Relaxed structures: VMo3

In VMo3, a fraction x of the V atoms was replaced by Ti. Every composition used one cell of 12 atoms with 3 of these sites, and the atoms and the lattice relaxed.

VMo3 (Immm), relaxed in r2SCAN (our DFT code):
{"group": "Immm", "cell": {"a": 4.393, "b": 4.394, "c": 6.214}, "sites": [["Mo", "2c", 0, 0, 0.5], ["Mo", "4j", 0, 0.5, 0.25], ["V", "2a", 0, 0, 0]]}

VMo3 (Immm), relaxed in PBEsol (our DFT code):
{"group": "Immm", "cell": {"a": 4.363, "b": 4.367, "c": 6.171}, "sites": [["Mo", "2c", 0, 0, 0.5], ["Mo", "4j", 0, 0.5, 0.25], ["V", "2a", 0, 0, 0]]}

VMo3 (Immm), relaxed in vdW-DF3-opt2 (Quantum ESPRESSO):
{"group": "Immm", "cell": {"a": 4.382, "b": 4.385, "c": 6.197}, "sites": [["Mo", "2c", 0, 0, 0.5], ["Mo", "4j", 0, 0.5, 0.25], ["V", "2a", 0, 0, 0]]}

VMo3 (Immm), relaxed in HSE06 (our DFT code):
{"group": "Immm", "cell": {"a": 4.372, "b": 4.374, "c": 6.179}, "sites": [["Mo", "2c", 0, 0, 0.5], ["Mo", "4j", 0, 0.5, 0.2501], ["V", "2a", 0, 0, 0]]}

VMo3 (Immm), relaxed in WC (SIESTA):
{"group": "Immm", "cell": {"a": 4.38, "b": 4.383, "c": 6.195}, "sites": [["Mo", "2c", 0, 0, 0.5], ["Mo", "4j", 0, 0.5, 0.25], ["V", "2a", 0, 0, 0]]}

TiV2Mo9 (Immm), relaxed in PBEsol (our DFT code):
{"group": "Immm", "cell": {"a": 4.385, "b": 6.192, "c": 13.144}, "sites": [["Mo", "2d", 0, 0.5, 0], ["Mo", "4h", 0, 0.2467, 0.5], ["Mo", "4j", 0, 0.5, 0.333], ["Mo", "8l", 0, 0.2515, 0.1681], ["Ti", "2a", 0, 0, 0], ["V", "4i", 0, 0, 0.3335]]}

TiV2Mo9 (Immm), relaxed in vdW-DF3-opt2 (Quantum ESPRESSO):
{"group": "Immm", "cell": {"a": 4.403, "b": 6.219, "c": 13.199}, "sites": [["Mo", "2d", 0, 0.5, 0], ["Mo", "4h", 0, 0.2466, 0.5], ["Mo", "4j", 0, 0.5, 0.3331], ["Mo", "8l", 0, 0.2516, 0.1681], ["Ti", "2a", 0, 0, 0], ["V", "4i", 0, 0, 0.3335]]}

TiV2Mo9 (Immm), relaxed in HSE06 (our DFT code):
{"group": "Immm", "cell": {"a": 4.398, "b": 6.204, "c": 13.156}, "sites": [["Mo", "2d", 0, 0.5, 0], ["Mo", "4h", 0, 0.2456, 0.5], ["Mo", "4j", 0, 0.5, 0.3332], ["Mo", "8l", 0, 0.2519, 0.1685], ["Ti", "2a", 0, 0, 0], ["V", "4i", 0, 0, 0.3334]]}

TiV2Mo9 (Immm), relaxed in WC (SIESTA):
{"group": "Immm", "cell": {"a": 4.401, "b": 6.217, "c": 13.193}, "sites": [["Mo", "2d", 0, 0.5, 0], ["Mo", "4h", 0, 0.2467, 0.5], ["Mo", "4j", 0, 0.5, 0.333], ["Mo", "8l", 0, 0.2515, 0.1681], ["Ti", "2a", 0, 0, 0], ["V", "4i", 0, 0, 0.3335]]}

Ti2VMo9 (Immm), relaxed in PBEsol (our DFT code):
{"group": "Immm", "cell": {"a": 4.398, "b": 6.222, "c": 13.192}, "sites": [["Mo", "2b", 0, 0.5, 0.5], ["Mo", "4g", 0, 0.2537, 0], ["Mo", "4j", 0, 0.5, 0.1664], ["Mo", "8l", 0, 0.2483, 0.3349], ["Ti", "4i", 0, 0, 0.1666], ["V", "2c", 0, 0, 0.5]]}

Ti2VMo9 (Immm), relaxed in HSE06 (our DFT code):
{"group": "Immm", "cell": {"a": 4.416, "b": 6.233, "c": 13.203}, "sites": [["Mo", "2b", 0, 0.5, 0.5], ["Mo", "4g", 0, 0.2548, 0], ["Mo", "4j", 0, 0.5, 0.1666], ["Mo", "8l", 0, 0.2478, 0.3354], ["Ti", "4i", 0, 0, 0.1666], ["V", "2c", 0, 0, 0.5]]}
